Au2ZnO4 (I41/a)

Au2ZnO4 was modelled from Ag2ZnO4 (I41/a) by replacing Ag by Au.

How was it computed?
We optimised the atoms and lattice with plane-wave r2SCAN in VASP, keeping the symmetry. We then ran the hybrid HSE06@PBE (GPAW) on the result. For comparison we relaxed it with PBEsol (GPAW).

Computing times, on virtual CPUs of a shared Intel Xeon server
Method | k-points | One run
r2SCAN (VASP) | 6×6×6 | not given
r2SCAN (GPAW) | 6×6×6 | 23 min on 8 CPUs
PBEsol (GPAW) | 6×6×6 | 3.3 min on 8 CPUs
SCAN (VASP) | 6×6×6 | not given
HSE06@PBE (GPAW) | 4×4×4 | 14 min on 8 CPUs
One run is the wall time to compute the 14-atom cell from scratch, at fixed geometry with those k-points, plus any analysis of its bands, orbitals and charges, which differs between methods.

Where are the atoms?
The crystal is tetragonal (I41/a). Its primitive cell in fractional coordinates:
a, b, c = 6.586, 6.586, 6.586 Å; α, β, γ = 128.99°, 128.99°, 75.03°
O 0.7286 0.8423 0.5022
O 0.1577 0.6598 0.8863
O 0.7736 0.2714 0.1137
O 0.4098 0.0236 0.0022
O 0.9764 0.9786 0.3863
O 0.5923 0.5902 0.6137
O 0.3402 0.2264 0.4978
O 0.0214 0.4077 0.9978
Zn 0 0 0
Zn 0.75 0.25 0.5
Au 0.375 0.625 0.25
Au 0.375 0.125 0.75
Au 0.875 0.625 0.25
Au 0.375 0.625 0.75

What does the calculation predict?
Method | Band gap (eV) | Formation energy (eV/atom) | Volume per atom (Å³) | Harmonic-mean electron mass (m_e)
r2SCAN | 1.64 | −0.588 | 12.00 | 1.402
HSE06@PBE | 2.57 | n/a | n/a | n/a
PBEsol | 1.23 | −0.421 | 12.01 | n/a

In r2SCAN the gap is direct; the valence edge is mainly Au d and O p; the conduction edge is mainly Au d and O p. In GPAW, r2SCAN gives a formation energy of −0.471 eV/atom.

What is known of its stability?
At 0 K, the machine-learned potential MACE-MPA-0 finds it unstable, with imaginary vibration at the zone centre (down to 26i cm⁻¹).